Monoclinic Sb5Se5S2 from first principles

The starting structure is a calculated one from the Alexandria database (agm005662113).

How was it computed?
We optimised the atoms and lattice with plane-wave PBEsol in our DFT code, keeping the symmetry. For comparison we relaxed it with the machine-learned potential PET-OMat-S.

Computing times, on virtual CPUs of a shared AMD EPYC server
Method | k-points | One run
PBEsol (our DFT code) | 9×9×3 | 2.5 min on 1 CPU
r2SCAN (VASP) | 9×9×3 | not given
HSE06 (our DFT code) | 9×9×3 | 98 s on 16 CPUs
HSEsol (our DFT code) | 9×9×3 | 1.9 min on 16 CPUs
PET-OMat-S | n/a | under 1 s on 1 CPU
One run is the wall time to compute the 12-atom cell from scratch, at fixed geometry with those k-points, plus any analysis of its bands, orbitals and charges, which differs between methods.

The formation energy's elemental references include the S8 molecule. The density of states is a broadened average over interpolated bands, and can be 20% or more from the value at the Fermi level itself.

Where are the atoms?
data_Sb5Se5S2
_symmetry_space_group_name_H-M 'C2/m'
_symmetry_Int_Tables_number 12
_cell_length_a 13.258
_cell_length_b 4.116
_cell_length_c 11.834
_cell_angle_alpha 90
_cell_angle_beta 106.34
_cell_angle_gamma 90
loop_
_atom_site_label
_atom_site_fract_x
_atom_site_fract_y
_atom_site_fract_z
S1 0.041 0 0.7892
Se1 0 0.5 0.5
Se2 0.2663 0 0.6486
Se3 0.6598 0 0.0536
Sb1 0 0 0
Sb2 0.1218 0 0.4344
Sb3 0.3279 0 0.1734

What does the calculation predict?
Formation energy (eV/atom): PBEsol gives −0.203, PET-OMat-S gives −0.191
Volume per atom (Å³): PBEsol gives 25.82, PET-OMat-S gives 28.18
Bulk modulus (GPa): PBEsol gives 36
Density of states within 0.4 eV of E_F (states/eV per atom): PBEsol gives 0.30
Shear modulus (GPa): PBEsol gives 11
Debye temperature from elasticity (K): PBEsol gives 155
Highest phonon at Γ (cm⁻¹): PBEsol gives 247, PET-OMat-S gives 231

It has no band gap in PBEsol. It has none in HSE06 or HSEsol either.

What is known of its stability?
At 0 K, PBEsol finds a vibration that is very soft or unstable.